Relaxed structures: CdZn2STe2

In CdZn2STe2, a fraction x of the Te atoms was replaced by Se. Every composition used one cell of 12 atoms with 4 of these sites, and the atoms and the lattice relaxed.

CdZn2STe2 (Cm), relaxed in HSE06 (VASP):
{"group": "Cm", "cell": {"a": 7.428, "b": 4.289, "c": 10.449, "beta": 90.0}, "sites": [["Cd", "2a", 0.167, 0.5, 0.8131], ["S", "2a", 0.0003, 0, 0.7389], ["Te", "2a", 0.1664, 0.5, 0.0846], ["Te", "2a", 0.3334, 0, 0.4261], ["Zn", "2a", 0.3329, 0, 0.1726], ["Zn", "2a", 0.5, 0.5, 0.5147]]}

CdZn2STe2 (Cm), relaxed in PBEsol (GPAW):
{"group": "Cm", "cell": {"a": 7.323, "b": 4.24, "c": 10.307, "beta": 90.09}, "sites": [["Cd", "2a", 0.1666, 0.5, 0.8131], ["S", "2a", 0.0001, 0, 0.739], ["Te", "2a", 0.1667, 0.5, 0.0848], ["Te", "2a", 0.3335, 0, 0.4261], ["Zn", "2a", 0, 0, 0.5143], ["Zn", "2a", 0.3332, 0, 0.1727]]}

CdZn2STe2 (Cm), relaxed in r2SCAN (VASP):
{"group": "Cm", "cell": {"a": 7.4, "b": 4.28, "c": 10.404, "beta": 90.07}, "sites": [["Cd", "2a", 0.3333, 0, 0.1871], ["S", "2a", 0.4999, 0.5, 0.2619], ["Te", "2a", 0.1665, 0.5, 0.5736], ["Te", "2a", 0.3337, 0, 0.9147], ["Zn", "2a", 0.167, 0.5, 0.8272], ["Zn", "2a", 0.4997, 0.5, 0.4856]]}

CdZn2STe2 (Cm), relaxed in vdW-DF-C09 (SIESTA):
{"group": "Cm", "cell": {"a": 7.409, "b": 4.288, "c": 10.398, "beta": 90.09}, "sites": [["Cd", "2a", 0.3338, 0, 0.1889], ["S", "2a", 0.0002, 0, 0.2589], ["Te", "2a", 0.1662, 0.5, 0.5733], ["Te", "2a", 0.3334, 0, 0.9171], ["Zn", "2a", 0.1669, 0.5, 0.8284], ["Zn", "2a", 0.4996, 0.5, 0.4835]]}

Cd2Zn4S2Te3Se (Cm), relaxed in PBEsol (GPAW):
{"group": "Cm", "cell": {"a": 21.618, "b": 4.19, "c": 7.232, "beta": 109.43}, "sites": [["Cd", "2a", 0.0921, 0, 0.7568], ["Cd", "2a", 0.0944, 0.5, 0.2619], ["S", "2a", 0.1323, 0.5, 0.6348], ["S", "2a", 0.1329, 0, 0.1298], ["Se", "2a", 0.2859, 0.5, 0.1202], ["Te", "2a", 0.2871, 0, 0.6204], ["Te", "2a", 0.4559, 0.5, 0.6184], ["Te", "2a", 0.4564, 0, 0.1273], ["Zn", "2a", 0.2458, 0.5, 0.759], ["Zn", "2a", 0.2468, 0, 0.235], ["Zn", "2a", 0.4062, 0.5, 0.2372], ["Zn", "2a", 0.4141, 0, 0.7493]]}

Cd2Zn4S2Te3Se (Cm), relaxed in r2SCAN (VASP):
{"group": "Cm", "cell": {"a": 21.817, "b": 4.228, "c": 7.302, "beta": 109.46}, "sites": [["Cd", "2a", 0.4053, 0, 0.738], ["Cd", "2a", 0.408, 0.5, 0.2426], ["S", "2a", 0.3663, 0.5, 0.8694], ["S", "2a", 0.3675, 0, 0.3645], ["Se", "2a", 0.214, 0, 0.8807], ["Te", "2a", 0.0439, 0.5, 0.873], ["Te", "2a", 0.0445, 0, 0.3812], ["Te", "2a", 0.2131, 0.5, 0.3801], ["Zn", "2a", 0.0862, 0.5, 0.2506], ["Zn", "2a", 0.0938, 0, 0.7623], ["Zn", "2a", 0.2528, 0.5, 0.7657], ["Zn", "2a", 0.2546, 0, 0.2418]]}

Cd2Zn4S2Te3Se (Cm), relaxed in vdW-DF-C09 (SIESTA):
{"group": "Cm", "cell": {"a": 21.803, "b": 4.237, "c": 7.31, "beta": 109.45}, "sites": [["Cd", "2a", 0.0922, 0, 0.7572], ["Cd", "2a", 0.0962, 0.5, 0.264], ["S", "2a", 0.1314, 0.5, 0.6349], ["S", "2a", 0.1323, 0, 0.1288], ["Se", "2a", 0.2854, 0.5, 0.1204], ["Te", "2a", 0.2866, 0, 0.62], ["Te", "2a", 0.4561, 0.5, 0.6175], ["Te", "2a", 0.4579, 0, 0.129], ["Zn", "2a", 0.2449, 0.5, 0.7594], ["Zn", "2a", 0.2464, 0, 0.2332], ["Zn", "2a", 0.4061, 0.5, 0.2349], ["Zn", "2a", 0.4145, 0, 0.7506]]}

CdZn2STeSe (Cm), relaxed in PBEsol (GPAW):
{"group": "Cm", "cell": {"a": 21.376, "b": 4.139, "c": 7.139, "beta": 109.36}, "sites": [["Cd", "2a", 0.4052, 0, 0.7366], ["Cd", "2a", 0.4146, 0.5, 0.2515], ["S", "2a", 0.3684, 0.5, 0.8753], ["S", "2a", 0.3688, 0, 0.3626], ["Se", "2a", 0.0453, 0, 0.3814], ["Se", "2a", 0.2122, 0, 0.8751], ["Te", "2a", 0.0433, 0.5, 0.8742], ["Te", "2a", 0.2114, 0.5, 0.3802], ["Zn", "2a", 0.0827, 0.5, 0.261], ["Zn", "2a", 0.0905, 0, 0.7461], ["Zn", "2a", 0.2537, 0, 0.2383], ["Zn", "2a", 0.2539, 0.5, 0.7677]]}

CdZn2STeSe (Cm), relaxed in r2SCAN (VASP):
{"group": "Cm", "cell": {"a": 21.566, "b": 4.173, "c": 7.202, "beta": 109.38}, "sites": [["Cd", "2a", 0.0852, 0, 0.7476], ["Cd", "2a", 0.095, 0.5, 0.2635], ["S", "2a", 0.1318, 0.5, 0.6381], ["S", "2a", 0.1321, 0, 0.1244], ["Se", "2a", 0.2878, 0.5, 0.1247], ["Se", "2a", 0.4543, 0.5, 0.6186], ["Te", "2a", 0.2885, 0, 0.6194], ["Te", "2a", 0.4564, 0, 0.1259], ["Zn", "2a", 0.246, 0, 0.2315], ["Zn", "2a", 0.2466, 0.5, 0.7626], ["Zn", "2a", 0.4092, 0.5, 0.2548], ["Zn", "2a", 0.417, 0, 0.7389]]}

CdZn2STeSe (Cm), relaxed in vdW-DF-C09 (SIESTA):
{"group": "Cm", "cell": {"a": 21.556, "b": 4.185, "c": 7.213, "beta": 109.4}, "sites": [["Cd", "2a", 0.0852, 0, 0.7469], ["Cd", "2a", 0.0965, 0.5, 0.2651], ["S", "2a", 0.1304, 0.5, 0.6373], ["S", "2a", 0.1307, 0, 0.1222], ["Se", "2a", 0.2879, 0.5, 0.1254], ["Se", "2a", 0.4547, 0.5, 0.6196], ["Te", "2a", 0.288, 0, 0.6188], ["Te", "2a", 0.458, 0, 0.1276], ["Zn", "2a", 0.2452, 0, 0.2293], ["Zn", "2a", 0.2456, 0.5, 0.7628], ["Zn", "2a", 0.4101, 0.5, 0.2551], ["Zn", "2a", 0.4176, 0, 0.7398]]}

Cd2Zn4S2TeSe3 (Cm), relaxed in PBEsol (GPAW):
{"group": "Cm", "cell": {"a": 21.152, "b": 4.085, "c": 7.052, "beta": 109.36}, "sites": [["Cd", "2a", 0.086, 0.5, 0.2507], ["Cd", "2a", 0.0934, 0, 0.7614], ["S", "2a", 0.1335, 0.5, 0.6293], ["S", "2a", 0.1337, 0, 0.1378], ["Se", "2a", 0.2879, 0, 0.6232], ["Se", "2a", 0.288, 0.5, 0.119], ["Se", "2a", 0.4533, 0, 0.1214], ["Te", "2a", 0.4551, 0.5, 0.6211], ["Zn", "2a", 0.2489, 0.5, 0.747], ["Zn", "2a", 0.2503, 0, 0.2514], ["Zn", "2a", 0.4095, 0, 0.7565], ["Zn", "2a", 0.4103, 0.5, 0.2312]]}

Cd2Zn4S2TeSe3 (Cm), relaxed in r2SCAN (VASP):
{"group": "Cm", "cell": {"a": 21.33, "b": 4.117, "c": 7.111, "beta": 109.38}, "sites": [["Cd", "2a", 0.4063, 0.5, 0.238], ["Cd", "2a", 0.4144, 0, 0.7495], ["S", "2a", 0.3658, 0, 0.3702], ["S", "2a", 0.3658, 0.5, 0.861], ["Se", "2a", 0.0475, 0.5, 0.8794], ["Se", "2a", 0.2119, 0.5, 0.3769], ["Se", "2a", 0.2121, 0, 0.8813], ["Te", "2a", 0.045, 0, 0.379], ["Zn", "2a", 0.0901, 0, 0.769], ["Zn", "2a", 0.0906, 0.5, 0.2438], ["Zn", "2a", 0.2496, 0.5, 0.7485], ["Zn", "2a", 0.2508, 0, 0.2533]]}

Cd2Zn4S2TeSe3 (Cm), relaxed in vdW-DF-C09 (SIESTA):
{"group": "Cm", "cell": {"a": 21.314, "b": 4.125, "c": 7.127, "beta": 109.48}, "sites": [["Cd", "2a", 0.4054, 0.5, 0.2376], ["Cd", "2a", 0.4136, 0, 0.7499], ["S", "2a", 0.3668, 0.5, 0.8625], ["S", "2a", 0.3672, 0, 0.3724], ["Se", "2a", 0.0462, 0.5, 0.8768], ["Se", "2a", 0.2124, 0.5, 0.3768], ["Se", "2a", 0.2127, 0, 0.8818], ["Te", "2a", 0.0442, 0, 0.3786], ["Zn", "2a", 0.0898, 0, 0.77], ["Zn", "2a", 0.0902, 0.5, 0.2416], ["Zn", "2a", 0.2499, 0.5, 0.7483], ["Zn", "2a", 0.2515, 0, 0.2536]]}

CdZn2SSe2 (Cm), relaxed in HSE06 (VASP):
{"group": "Cm", "cell": {"a": 7.052, "b": 4.07, "c": 9.989, "beta": 90.02}, "sites": [["Cd", "2a", 0.3335, 0, 0.8273], ["S", "2a", 0.0002, 0, 0.735], ["Se", "2a", 0.1669, 0.5, 0.4203], ["Se", "2a", 0.3329, 0, 0.0928], ["Zn", "2a", 0.0004, 0, 0.5007], ["Zn", "2a", 0.1662, 0.5, 0.1738]]}

CdZn2SSe2 (Cm), relaxed in PBEsol (GPAW):
{"group": "Cm", "cell": {"a": 6.963, "b": 4.029, "c": 9.876, "beta": 90.07}, "sites": [["Cd", "2a", 0.1665, 0.5, 0.8275], ["S", "2a", 0, 0, 0.7348], ["Se", "2a", 0.1667, 0.5, 0.0929], ["Se", "2a", 0.3334, 0, 0.4204], ["Zn", "2a", 0.3333, 0, 0.1736], ["Zn", "2a", 0.5, 0.5, 0.5007]]}

CdZn2SSe2 (Cm), relaxed in r2SCAN (VASP):
{"group": "Cm", "cell": {"a": 7.016, "b": 4.055, "c": 9.958, "beta": 90.0}, "sites": [["Cd", "2a", 0.1664, 0.5, 0.8279], ["S", "2a", 0.4999, 0.5, 0.7336], ["Se", "2a", 0.1675, 0.5, 0.0936], ["Se", "2a", 0.3328, 0, 0.4201], ["Zn", "2a", 0.3342, 0, 0.1741], ["Zn", "2a", 0.4991, 0.5, 0.5006]]}

CdZn2SSe2 (Cm), relaxed in vdW-DF-C09 (SIESTA):
{"group": "Cm", "cell": {"a": 7.028, "b": 4.066, "c": 9.956, "beta": 90.06}, "sites": [["Cd", "2a", 0.1662, 0.5, 0.8266], ["S", "2a", 0.4998, 0.5, 0.736], ["Se", "2a", 0.1671, 0.5, 0.0919], ["Se", "2a", 0.3333, 0, 0.4207], ["Zn", "2a", 0.3338, 0, 0.173], ["Zn", "2a", 0.4998, 0.5, 0.5018]]}
